Relaxed structures: LiCa2AgCl6

Hydrostatic pressure was applied to LiCa2AgCl6. The atoms and the lattice relaxed at each pressure.

LiCa2AgCl6 (R3), relaxed in N12 (VASP):
{"group": "R3", "cell": {"a": 6.734, "c": 18.429}, "sites": [["Ag", "3a", 0, 0, 0.4932], ["Ca", "3a", 0, 0, 0.1985], ["Ca", "3a", 0, 0, 0.6931], ["Cl", "9b", 0.006, 0.3558, 0.2689], ["Cl", "9b", 0.0347, 0.6696, 0.7649], ["Li", "3a", 0, 0, 0.9998]]}

LiCa2AgCl6 (R3), relaxed in LDA (GPAW):
{"group": "R3", "cell": {"a": 6.573, "c": 17.956}, "sites": [["Ag", "3a", 0, 0, 0.4999], ["Ca", "3a", 0, 0, 0.1986], ["Ca", "3a", 0, 0, 0.6936], ["Cl", "9b", 0, 0.3598, 0.2669], ["Cl", "9b", 0.0083, 0.702, 0.0966], ["Li", "3a", 0, 0, 0.0035]]}

LiCa2AgCl6 (R3), relaxed in vdW-DF (SIESTA):
{"group": "R3", "cell": {"a": 6.997, "c": 18.763}, "sites": [["Ag", "3a", 0, 0, 0.4881], ["Ca", "3a", 0, 0, 0.2015], ["Ca", "3a", 0, 0, 0.6936], ["Cl", "9b", 0.0061, 0.355, 0.2692], ["Cl", "9b", 0.0421, 0.6771, 0.7652], ["Li", "3a", 0, 0, 0]]}

LiCa2AgCl6 (R3), at 0.5 GPa, relaxed in HSE06 (VASP):
{"group": "R3", "cell": {"a": 6.785, "c": 18.51}, "sites": [["Ag", "3a", 0, 0, 0.5073], ["Ca", "3a", 0, 0, 0.3068], ["Ca", "3a", 0, 0, 0.8007], ["Cl", "9b", 0.0024, 0.7015, 0.9019], ["Cl", "9b", 0.0231, 0.3369, 0.0647], ["Li", "3a", 0, 0, 0.9994]]}

LiCa2AgCl6 (R3), at 0.5 GPa, relaxed in PBEsol (VASP):
{"group": "R3", "cell": {"a": 6.666, "c": 18.209}, "sites": [["Ag", "3a", 0, 0, 0.4988], ["Ca", "3a", 0, 0, 0.1985], ["Ca", "3a", 0, 0, 0.6936], ["Cl", "9b", 0.0019, 0.3594, 0.2672], ["Cl", "9b", 0.0065, 0.7015, 0.0968], ["Li", "3a", 0, 0, 0.0029]]}

LiCa2AgCl6 (R3), at 0.5 GPa, relaxed in r2SCAN (VASP):
{"group": "R3", "cell": {"a": 6.738, "c": 18.443}, "sites": [["Ag", "3a", 0, 0, 0.4973], ["Ca", "3a", 0, 0, 0.1983], ["Ca", "3a", 0, 0, 0.693], ["Cl", "9b", 0.0011, 0.3564, 0.268], ["Cl", "9b", 0.0017, 0.6993, 0.0973], ["Li", "3a", 0, 0, 0.0016]]}

LiCa2AgCl6 (R3), at 0.5 GPa, relaxed in N12 (VASP):
{"group": "R3", "cell": {"a": 6.7, "c": 18.335}, "sites": [["Ag", "3a", 0, 0, 0.4943], ["Ca", "3a", 0, 0, 0.1986], ["Ca", "3a", 0, 0, 0.6929], ["Cl", "9b", 0.004, 0.3556, 0.2687], ["Cl", "9b", 0.0341, 0.6685, 0.7644], ["Li", "3a", 0, 0, 0.0009]]}

LiCa2AgCl6 (R3), at 0.5 GPa, relaxed in vdW-DF (SIESTA):
{"group": "R3", "cell": {"a": 6.962, "c": 18.64}, "sites": [["Ag", "3a", 0, 0, 0.5109], ["Ca", "3a", 0, 0, 0.3064], ["Ca", "3a", 0, 0, 0.7983], ["Cl", "9b", 0.0093, 0.7082, 0.9018], ["Cl", "9b", 0.0221, 0.338, 0.0645], ["Li", "3a", 0, 0, 0.9994]]}

LiCa2AgCl6 (R3), at 1 GPa, relaxed in HSE06 (VASP):
{"group": "R3", "cell": {"a": 6.754, "c": 18.403}, "sites": [["Ag", "3a", 0, 0, 0.494], ["Ca", "3a", 0, 0, 0.1994], ["Ca", "3a", 0, 0, 0.6933], ["Cl", "9b", 0.0023, 0.3568, 0.2684], ["Cl", "9b", 0.0342, 0.6677, 0.7643], ["Li", "3a", 0, 0, 0.001]]}

LiCa2AgCl6 (R3), at 1 GPa, relaxed in PBEsol (VASP):
{"group": "R3", "cell": {"a": 6.638, "c": 18.119}, "sites": [["Ag", "3a", 0, 0, 0.4993], ["Ca", "3a", 0, 0, 0.1988], ["Ca", "3a", 0, 0, 0.6936], ["Cl", "9b", 0.0002, 0.3593, 0.2671], ["Cl", "9b", 0.0073, 0.702, 0.0966], ["Li", "3a", 0, 0, 0.0035]]}

LiCa2AgCl6 (R3), at 1 GPa, relaxed in r2SCAN (VASP):
{"group": "R3", "cell": {"a": 6.71, "c": 18.346}, "sites": [["Ag", "3a", 0, 0, 0.502], ["Ca", "3a", 0, 0, 0.3068], ["Ca", "3a", 0, 0, 0.8016], ["Cl", "9b", 0.0003, 0.3568, 0.7321], ["Cl", "9b", 0.0331, 0.6694, 0.5696], ["Li", "3a", 0, 0, 0.9985]]}

LiCa2AgCl6 (R3), at 1 GPa, relaxed in N12 (VASP):
{"group": "R3", "cell": {"a": 6.67, "c": 18.238}, "sites": [["Ag", "3a", 0, 0, 0.5051], ["Ca", "3a", 0, 0, 0.3071], ["Ca", "3a", 0, 0, 0.8012], ["Cl", "9b", 0.0009, 0.7003, 0.9025], ["Cl", "9b", 0.0224, 0.3357, 0.0649], ["Li", "3a", 0, 0, 0.9984]]}

LiCa2AgCl6 (R3), at 1 GPa, relaxed in vdW-DF (SIESTA):
{"group": "R3", "cell": {"a": 6.929, "c": 18.524}, "sites": [["Ag", "3a", 0, 0, 0.49], ["Ca", "3a", 0, 0, 0.2019], ["Ca", "3a", 0, 0, 0.6937], ["Cl", "9b", 0.0031, 0.3558, 0.2686], ["Cl", "9b", 0.041, 0.6748, 0.7645], ["Li", "3a", 0, 0, 0.0013]]}

LiCa2AgCl6 (R3), at 1.5 GPa, relaxed in HSE06 (VASP):
{"group": "R3", "cell": {"a": 6.722, "c": 18.334}, "sites": [["Ag", "3a", 0, 0, 0.505], ["Ca", "3a", 0, 0, 0.3068], ["Ca", "3a", 0, 0, 0.8006], ["Cl", "9b", 0.0237, 0.3341, 0.0652], ["Cl", "9b", 0.0337, 0.6668, 0.5694], ["Li", "3a", 0, 0, 0.998]]}

LiCa2AgCl6 (R3), at 1.5 GPa, relaxed in PBEsol (VASP):
{"group": "R3", "cell": {"a": 6.612, "c": 18.037}, "sites": [["Ag", "3a", 0, 0, 0.4997], ["Ca", "3a", 0, 0, 0.1989], ["Ca", "3a", 0, 0, 0.6935], ["Cl", "9b", 0.0081, 0.7023, 0.0963], ["Cl", "9b", 0.0274, 0.3349, 0.6003], ["Li", "3a", 0, 0, 0.0041]]}

LiCa2AgCl6 (R3), at 1.5 GPa, relaxed in r2SCAN (VASP):
{"group": "R3", "cell": {"a": 6.683, "c": 18.261}, "sites": [["Ag", "3a", 0, 0, 0.4986], ["Ca", "3a", 0, 0, 0.1986], ["Ca", "3a", 0, 0, 0.6931], ["Cl", "9b", 0.0037, 0.7002, 0.0967], ["Cl", "9b", 0.025, 0.3352, 0.6011], ["Li", "3a", 0, 0, 0.0024]]}

LiCa2AgCl6 (R3), at 1.5 GPa, relaxed in N12 (VASP):
{"group": "R3", "cell": {"a": 6.641, "c": 18.146}, "sites": [["Ag", "3a", 0, 0, 0.4955], ["Ca", "3a", 0, 0, 0.1991], ["Ca", "3a", 0, 0, 0.6927], ["Cl", "9b", 0.0007, 0.3559, 0.2682], ["Cl", "9b", 0.0333, 0.6668, 0.7638], ["Li", "3a", 0, 0, 0.0026]]}

LiCa2AgCl6 (R3), at 1.5 GPa, relaxed in vdW-DF (SIESTA):
{"group": "R3", "cell": {"a": 6.901, "c": 18.403}, "sites": [["Ag", "3a", 0, 0, 0.5097], ["Ca", "3a", 0, 0, 0.3063], ["Ca", "3a", 0, 0, 0.7978], ["Cl", "9b", 0.0075, 0.7074, 0.9023], ["Cl", "9b", 0.0228, 0.3351, 0.0649], ["Li", "3a", 0, 0, 0.9985]]}

LiCa2AgCl6 (R3), at 2 GPa, relaxed in HSE06 (VASP):
{"group": "R3", "cell": {"a": 6.689, "c": 18.265}, "sites": [["Ag", "3a", 0, 0, 0.5044], ["Ca", "3a", 0, 0, 0.3069], ["Ca", "3a", 0, 0, 0.8005], ["Cl", "9b", 0.0009, 0.3578, 0.732], ["Cl", "9b", 0.034, 0.6676, 0.5696], ["Li", "3a", 0, 0, 0.9974]]}

LiCa2AgCl6 (R3), at 2 GPa, relaxed in PBEsol (VASP):
{"group": "R3", "cell": {"a": 6.587, "c": 17.959}, "sites": [["Ag", "3a", 0, 0, 0.4998], ["Ca", "3a", 0, 0, 0.3066], ["Ca", "3a", 0, 0, 0.8009], ["Cl", "9b", 0.0031, 0.3622, 0.7331], ["Cl", "9b", 0.036, 0.6755, 0.5706], ["Li", "3a", 0, 0, 0.9954]]}

LiCa2AgCl6 (R3), at 2 GPa, relaxed in r2SCAN (VASP):
{"group": "R3", "cell": {"a": 6.657, "c": 18.183}, "sites": [["Ag", "3a", 0, 0, 0.4991], ["Ca", "3a", 0, 0, 0.1987], ["Ca", "3a", 0, 0, 0.6931], ["Cl", "9b", 0.0046, 0.7006, 0.0965], ["Cl", "9b", 0.0263, 0.3366, 0.601], ["Li", "3a", 0, 0, 0.0028]]}

LiCa2AgCl6 (R3), at 2 GPa, relaxed in N12 (VASP):
{"group": "R3", "cell": {"a": 6.616, "c": 18.055}, "sites": [["Ag", "3a", 0, 0, 0.4961], ["Ca", "3a", 0, 0, 0.1992], ["Ca", "3a", 0, 0, 0.6928], ["Cl", "9b", 0.0008, 0.7003, 0.0969], ["Cl", "9b", 0.0233, 0.3339, 0.6014], ["Li", "3a", 0, 0, 0.0029]]}

LiCa2AgCl6 (R3), at 2 GPa, relaxed in LDA (GPAW):
{"group": "R3", "cell": {"a": 6.481, "c": 17.671}, "sites": [["Ag", "3a", 0, 0, 0.5014], ["Ca", "3a", 0, 0, 0.1992], ["Ca", "3a", 0, 0, 0.6931], ["Cl", "9b", 0.0105, 0.7028, 0.0957], ["Cl", "9b", 0.032, 0.3396, 0.5998], ["Li", "3a", 0, 0, 0.0057]]}

LiCa2AgCl6 (R3), at 2 GPa, relaxed in vdW-DF (SIESTA):
{"group": "R3", "cell": {"a": 6.869, "c": 18.317}, "sites": [["Ag", "3a", 0, 0, 0.4916], ["Ca", "3a", 0, 0, 0.2022], ["Ca", "3a", 0, 0, 0.6936], ["Cl", "9b", 0, 0.3562, 0.2681], ["Cl", "9b", 0.0399, 0.673, 0.764], ["Li", "3a", 0, 0, 0.0022]]}
